Relaxed structures: Mo3Al

In Mo3Al, one Mo atom in 24 was replaced by Ag or Bi. All runs used one cell of 32 atoms, in which the atoms and the lattice relaxed.

Mo3Al (Pm-3n), relaxed in r2SCAN+SOC:
{"group": "Pm-3n", "cell": {"a": 4.947}, "sites": [["Al", "2a", 0, 0, 0], ["Mo", "6d", 0, 0.25, 0.5]]}

Ag substituting for Mo in Mo3Al (Pm-3n), 1 in 24, relaxed in r2SCAN:
{"group": "I-4m2", "cell": {"a": 9.886, "c": 9.969}, "sites": [["Ag", "2d", 0, 0.5, 0.75], ["Al", "8i", 0, 0.2487, 0.3726], ["Al", "8i", 0, 0.2513, 0.8743], ["Mo", "2a", 0, 0, 0], ["Mo", "2b", 0, 0, 0.5], ["Mo", "2c", 0, 0.5, 0.25], ["Mo", "4e", 0, 0, 0.2493], ["Mo", "4f", 0, 0.5, 0.0112], ["Mo", "16j", 0.1248, 0.2491, 0.1244], ["Mo", "16j", 0.1251, 0.2473, 0.6215]]}

Ag substituting for Mo in Mo3Al (Pm-3n), 1 in 24, relaxed in PBEsol:
{"group": "I-4m2", "cell": {"a": 9.835, "c": 9.914}, "sites": [["Ag", "2d", 0, 0.5, 0.75], ["Al", "8i", 0, 0.2488, 0.3728], ["Al", "8i", 0, 0.2515, 0.8745], ["Mo", "2a", 0, 0, 0], ["Mo", "2b", 0, 0, 0.5], ["Mo", "2c", 0, 0.5, 0.25], ["Mo", "4e", 0, 0, 0.2492], ["Mo", "4f", 0, 0.5, 0.0109], ["Mo", "16j", 0.1249, 0.249, 0.1244], ["Mo", "16j", 0.1251, 0.2474, 0.6217]]}

Ag substituting for Mo in Mo3Al (Pm-3n), 1 in 24, relaxed in r2SCAN+SOC:
{"group": "I-4m2", "cell": {"a": 9.887, "c": 9.97}, "sites": [["Ag", "2d", 0, 0.5, 0.75], ["Al", "8i", 0, 0.2487, 0.3726], ["Al", "8i", 0, 0.2513, 0.8743], ["Mo", "2a", 0, 0, 0], ["Mo", "2b", 0, 0, 0.5], ["Mo", "2c", 0, 0.5, 0.25], ["Mo", "4e", 0, 0, 0.2493], ["Mo", "4f", 0, 0.5, 0.0111], ["Mo", "16j", 0.1248, 0.2491, 0.1243], ["Mo", "16j", 0.1251, 0.2474, 0.6215]]}

Ag substituting for Mo in Mo3Al (Pm-3n), 1 in 24, relaxed in HSE06:
{"group": "I-4m2", "cell": {"a": 9.836, "c": 9.92}, "sites": [["Ag", "2d", 0, 0.5, 0.75], ["Al", "8i", 0, 0.2487, 0.3724], ["Al", "8i", 0, 0.2514, 0.8738], ["Mo", "2a", 0, 0, 0], ["Mo", "2b", 0, 0, 0.5], ["Mo", "2c", 0, 0.5, 0.25], ["Mo", "4e", 0, 0, 0.2493], ["Mo", "4f", 0, 0.5, 0.0116], ["Mo", "16j", 0.1247, 0.2491, 0.1243], ["Mo", "16j", 0.1253, 0.2469, 0.621]]}

Bi substituting for Mo in Mo3Al (Pm-3n), 1 in 24, relaxed in r2SCAN:
{"group": "I-4m2", "cell": {"a": 9.955, "c": 9.984}, "sites": [["Al", "8i", 0, 0.2427, 0.8785], ["Al", "8i", 0, 0.25, 0.3743], ["Bi", "2d", 0, 0.5, 0.75], ["Mo", "2a", 0, 0, 0], ["Mo", "2b", 0, 0, 0.5], ["Mo", "2c", 0, 0.5, 0.25], ["Mo", "4e", 0, 0, 0.2514], ["Mo", "4f", 0, 0.5, 0.0109], ["Mo", "16j", 0.1242, 0.2506, 0.1253], ["Mo", "16j", 0.1269, 0.2458, 0.6232]]}

Bi substituting for Mo in Mo3Al (Pm-3n), 1 in 24, relaxed in PBEsol:
{"group": "I-4m2", "cell": {"a": 9.903, "c": 9.935}, "sites": [["Al", "8i", 0, 0.2427, 0.8787], ["Al", "8i", 0, 0.25, 0.3744], ["Bi", "2d", 0, 0.5, 0.75], ["Mo", "2a", 0, 0, 0], ["Mo", "2b", 0, 0, 0.5], ["Mo", "2c", 0, 0.5, 0.25], ["Mo", "4e", 0, 0, 0.2514], ["Mo", "4f", 0, 0.5, 0.0108], ["Mo", "16j", 0.1242, 0.2506, 0.1253], ["Mo", "16j", 0.1268, 0.2456, 0.6232]]}

Bi substituting for Mo in Mo3Al (Pm-3n), 1 in 24, relaxed in r2SCAN+SOC:
{"group": "I-4m2", "cell": {"a": 9.957, "c": 9.984}, "sites": [["Al", "8i", 0, 0.2426, 0.8785], ["Al", "8i", 0, 0.25, 0.3743], ["Bi", "2d", 0, 0.5, 0.75], ["Mo", "2a", 0, 0, 0], ["Mo", "2b", 0, 0, 0.5], ["Mo", "2c", 0, 0.5, 0.25], ["Mo", "4e", 0, 0, 0.2514], ["Mo", "4f", 0, 0.5, 0.0108], ["Mo", "16j", 0.1242, 0.2506, 0.1252], ["Mo", "16j", 0.1269, 0.2457, 0.6231]]}

Bi substituting for Mo in Mo3Al (Pm-3n), 1 in 24, relaxed in HSE06:
{"group": "I-4m2", "cell": {"a": 9.905, "c": 9.929}, "sites": [["Al", "8i", 0, 0.2426, 0.8783], ["Al", "8i", 0, 0.2503, 0.3744], ["Bi", "2d", 0, 0.5, 0.75], ["Mo", "2a", 0, 0, 0], ["Mo", "2b", 0, 0, 0.5], ["Mo", "2c", 0, 0.5, 0.25], ["Mo", "4e", 0, 0, 0.2517], ["Mo", "4f", 0, 0.5, 0.0105], ["Mo", "16j", 0.1241, 0.2508, 0.1253], ["Mo", "16j", 0.1271, 0.2458, 0.6234]]}
